Co10SiGe (C2/m)

Co10SiGe was derived from Co5Ge (Cmmm) by replacing 50% of the Ge by Si in an ordered pattern.

Method
r2SCAN: meta-GGA DFT (our DFT code), gave the structure
HSE06: hybrid DFT (our DFT code), relaxed for itself
PBEsol: plane-wave DFT (our DFT code), relaxed for itself

Computing times, on virtual CPUs of a shared AMD EPYC server
Method | k-points | One run
r2SCAN (our DFT code) | 6×6×6 | 2.2 min on 2 CPUs
PBEsol (our DFT code) | 6×6×6 | 1.8 min on 1 CPU
v2-sregTM (VASP) | 6×6×6 | not given
r2SCAN+rVV10 (our DFT code) | 6×6×6 | 71 s on 2 CPUs
HSE06 (our DFT code) | 6×6×6 | 91 s on 16 CPUs
PBEsol+DMFT (w2dynamics) | 8×8×6 | not given
One run is the wall time to compute the 12-atom cell from scratch, at fixed geometry with those k-points, plus any analysis of its bands, orbitals and charges, which differs between methods. DMFT's k-points and times are for primitive cells, which can have fewer atoms, and one run covers its bands and all the iterations of its loop.

r2SCAN tends to overstate a metal's moments. HSE06 tends to make a metal's bands too wide and its moments too large, so a GGA is often nearer to measurement. Bulk Co10SiGe was computed with parallel spins. At its relaxed geometry under PBEsol, one antiparallel start ends about 55 meV per magnetic atom higher, and no other order was tried. That test may not hold for r2SCAN, which finds much larger moments.

Properties
Formation energy (eV/atom): r2SCAN gives −0.050, HSE06 gives −0.253, PBEsol gives −0.135
Spin moment per atom (μB): r2SCAN gives 1.39, HSE06 gives 1.50, PBEsol gives 0.99
Volume per atom (Å³): r2SCAN gives 11.09, HSE06 gives 11.77, PBEsol gives 10.52
Bulk modulus (GPa): PBEsol gives 224

It has no band gap in r2SCAN, and the states at the Fermi level are mainly Co d. It has none in HSE06 either. Local-orbital PBEsol in the program CP2K has no result, as it didn't converge within the allowed steps. Dynamical mean-field theory (PBEsol+DMFT in w2dynamics; U = 7.3 eV and J = 0.88 eV on Co d) describes the paramagnet at 600 K. Such results depend on U and J. The paramagnet is a Fermi liquid. It has a mass enhancement of 2.1 and no large unscreened d moment.

Stability
At 0 K, r2SCAN finds no imaginary vibration at the zone centre.

Structure
The crystal is monoclinic (C2/m). Its primitive cell in fractional coordinates:
a, b, c = 5.076, 5.076, 5.469 Å; α, β, γ = 103.4°, 76.6°, 89.83°
Co 0 0 0
Co 0.5 0.5 0
Co 0.1679 0.8369 0.338
Co 0.6631 0.3321 0.338
Co 0.3369 0.6679 0.662
Co 0.8321 0.1631 0.662
Co 0.337 0.163 0.6619
Co 0.833 0.667 0.6586
Co 0.663 0.837 0.3381
Co 0.167 0.333 0.3414
Si 0.5 0 0
Ge 0 0.5 0